Relaxed structures: MoSSe

A uniaxial stress strained MoSSe along [11-20]. Positive strain is tensile. The atoms and the rest of the lattice relaxed, so that the only stress is the imposed one.

MoSSe (P-6m2), -0.5% uniaxial strain along [11-20], relaxed in PBE+D3(BJ) (GPAW):
{"group": "Amm2", "cell": {"a": 12.395, "b": 3.193, "c": 5.564}, "sites": [["Mo", "2a", 0, 0, 0.3333], ["Mo", "2b", 0.5, 0, 0.6668], ["S", "4c", 0.3751, 0, 0.3338], ["Se", "4c", 0.1372, 0, 0.6662]]}

MoSSe (P-6m2), -1% uniaxial strain along [11-20], relaxed in PBE+D3(BJ) (GPAW):
{"group": "Amm2", "cell": {"a": 12.404, "b": 3.177, "c": 5.57}, "sites": [["Mo", "2a", 0, 0, 0.3332], ["Mo", "2b", 0.5, 0, 0.6669], ["S", "4c", 0.375, 0, 0.3343], ["Se", "4c", 0.1373, 0, 0.6657]]}

MoSSe (P-6m2), -1.5% uniaxial strain along [11-20], relaxed in PBE+D3(BJ) (GPAW):
{"group": "Amm2", "cell": {"a": 12.413, "b": 3.161, "c": 5.576}, "sites": [["Mo", "2a", 0, 0, 0.3331], ["Mo", "2b", 0.5, 0, 0.667], ["S", "4c", 0.3749, 0, 0.3348], ["Se", "4c", 0.1374, 0, 0.6652]]}

MoSSe (P-6m2), -1.5% uniaxial strain along [11-20], other dimensions held, relaxed in PBE+D3(BJ) (GPAW):
{"group": "Amm2", "cell": {"a": 12.386, "b": 3.161, "c": 5.558}, "sites": [["Mo", "2a", 0, 0, 0.3332], ["Mo", "2b", 0.5, 0, 0.667], ["S", "4c", 0.3745, 0, 0.3345], ["Se", "4c", 0.1378, 0, 0.6654]]}
